Pb8Se3Te5 (P2/m)

The starting structure is that of PbTe (Fm-3m), with 3/8 of the Te replaced by Se in one ordered arrangement.

The geometry is from r2SCAN (VASP, 450 eV cutoff) under symmetry constraints. Single-point runs followed with the hybrid HSE06 (VASP). Values from PBEsol (VASP) and the machine-learned potential PET-MAD-S 1.6 follow a separate relaxation.

Computing times, on virtual CPUs of a shared AMD EPYC server
Method | k-points | One run
r2SCAN (VASP) | 3×4×3 | 3.8 min on 8 CPUs
PBEsol (VASP) | 3×4×3 | 3.1 min on 4 CPUs
LAK (VASP) | 3×4×3 | 3.8 min on 6 CPUs
HSE06 (VASP) | 2×2×2 | 6.1 min on 16 CPUs
HSE12 (VASP) | 2×2×2 | 7.2 min on 16 CPUs
PET-MAD-S 1.6 | n/a | under 1 s on 1 CPU
One run is the wall time to compute the 16-atom cell from scratch, at fixed geometry with those k-points, plus any analysis of its bands, orbitals and charges, which differs between methods.

Spin-orbit coupling is left out of the properties listed below, though the crystal holds Pb and Te. Optical values are for the mean permittivity over polarisations, from direct transitions, broadened by 0.1 eV or more, and lack excitons, local fields and phonons. They have a k-mesh of their own (4×6×4), which can leave them a few per cent off. For HSE06 they come from the transitions of r2SCAN, all moved by the difference between the direct gaps, which can jump by a few tenths of an eV where that gap changes its k-point or its bands. The onset of absorption is not the band gap. In tests on known crystals, it was typically 23% too low in PBEsol and 8% too low in r2SCAN, but 9% too high with the hybrid HSE06.

The crystal is monoclinic (P2/m). Its primitive cell in POSCAR format:
Pb8Se3Te5
1.0
9.0418 0 0.0033
0 6.436 0
-4.5176 0 9.0299
Se Te Pb
3 5 8
Direct
0.8731 0 0.7419
0.1269 0 0.2581
0 0.5 0.5
0.3778 0 0.758
0.7477 0.5 0.9909
0.5 0.5 0.5
0.2523 0.5 0.0091
0.6222 0 0.242
0.3623 0.5 0.7454
0.8812 0.5 0.7413
0.2312 0 0.0023
0.6377 0.5 0.2546
0 0 0.5
0.7688 0 0.9977
0.1188 0.5 0.2587
0.5 0 0.5

Property | r2SCAN | HSE06 | PBEsol | PET-MAD-S 1.6
Band gap (eV) | 0.71 | 0.86 | 0.26 | n/a
Formation energy (eV/atom) | −0.557 | n/a | −0.420 | −0.568
Volume per atom (Å³) | 32.85 | n/a | 31.53 | 33.09
Onset of strong absorption (10 per μm), in eV | 1.54 | 1.67 | 1.15 | n/a
Reflectance at 589 nm (%) | 61.0 | 58.3 | 68.4 | n/a
Refractive index at 589 nm | 6.58 | 6.67 | 5.66 | n/a

In r2SCAN the gap is direct; the valence edge is mainly Te p and Pb s; the conduction edge is mainly Pb p.

At 0 K, PET-MAD-S 1.6 finds it unstable, with imaginary vibration at the zone centre (down to 47i cm⁻¹).